Relaxed structures: CsPbF2I

In CsPbF2I, every Pb atom was replaced by Cd or Sn. Each began in the structure of CsPbF2I, and the atoms and the lattice relaxed within its symmetry.

CsCdF2I (Pmmm), held on the lattice of CsPbF2I, relaxed in PBE (GPAW):
{"group": "Pmmm", "cell": {"a": 4.354, "b": 4.625, "c": 16.042}, "sites": [["Cd", "2s", 0.5, 0, 0.1888], ["Cs", "1e", 0, 0.5, 0], ["Cs", "1h", 0.5, 0.5, 0.5], ["F", "2q", 0, 0, 0.1265], ["F", "2t", 0.5, 0.5, 0.1567], ["I", "2q", 0, 0, 0.3353]]}
